Crystal record: Co3AgCu3 (I4mm)

The starting structure is that of Cu (Fm-3m), with 3/7 of the Cu replaced by Co and 1/7 of the Cu replaced by Ag in one ordered arrangement.

How was it computed?
Structure relaxed by PBEsol in the program VASP. Also run on that structure: r2SCAN (VASP) and v2-sregTM (VASP). Relaxed separately: the machine-learned potential PET-OMat-S.

Computing times, on virtual CPUs of a shared AMD EPYC server
Method | k-points | One run
PBEsol (VASP) | 13×13×13 | not given
r2SCAN (VASP) | 13×13×13 | not given
v2-sregTM (VASP) | 13×13×13 | not given
PET-OMat-S | n/a | under 1 s on 1 CPU
PBEsol+DMFT (w2dynamics) | 14×14×14 | 12 min on 16 CPUs
One run is the wall time to compute the 7-atom cell from scratch, at fixed geometry with those k-points, plus any analysis of its bands, orbitals and charges, which differs between methods. DMFT's k-points and times are for primitive cells, which can have fewer atoms, and one run covers its bands and all the iterations of its loop.

v2-sregTM is a simplified and regularised form of Tao and Mo's meta-GGA. The density of states is a broadened average over interpolated bands, and can be 20% or more from the value at the Fermi level itself. The spins were started parallel, and another order may lie lower.

What does the calculation predict?
Property | Method and value
Formation energy (eV/atom) | PBEsol gives 0.127, PET-OMat-S gives 0.114
Spin moment per atom (μB) | PBEsol gives 0.68, r2SCAN gives 0.77, v2-sregTM gives 0.73
Volume per atom (Å³) | PBEsol gives 11.73, PET-OMat-S gives 12.28
Bulk modulus (GPa) | PET-OMat-S gives 148
Density of states at E_F (states/eV per atom) | PBEsol gives 0.88, r2SCAN gives 0.47, v2-sregTM gives 0.55

It has no band gap in PBEsol, and the states at the Fermi level are mainly Co d. Dynamical mean-field theory (PBEsol+DMFT in w2dynamics; U = 7.3 eV and J = 0.88 eV on Co d) describes the paramagnet at 600 K. Such results depend on U and J. The paramagnet is a metal whose quasiparticles are damped, so its mass enhancement is rough. It has a mass enhancement of 2.6 and unscreened d moments of up to 1.0 μB.

What is known of its stability?
At 0 K, PET-OMat-S finds no imaginary vibration at the zone centre. In PBEsol it is unstable against its elements.

Where are the atoms?
data_Co3AgCu3
_symmetry_space_group_name_H-M 'I4mm'
_symmetry_Int_Tables_number 107
_cell_length_a 2.568
_cell_length_b 2.568
_cell_length_c 24.918
_cell_angle_alpha 90
_cell_angle_beta 90
_cell_angle_gamma 90
loop_
_atom_site_label
_atom_site_fract_x
_atom_site_fract_y
_atom_site_fract_z
Co1 0 0 0.991
Co2 0 0 0.8626
Co3 0 0 0.4267
Cu1 0 0 0.5603
Cu2 0 0 0.7238
Cu3 0 0 0.2934
Ag1 0 0 0.1422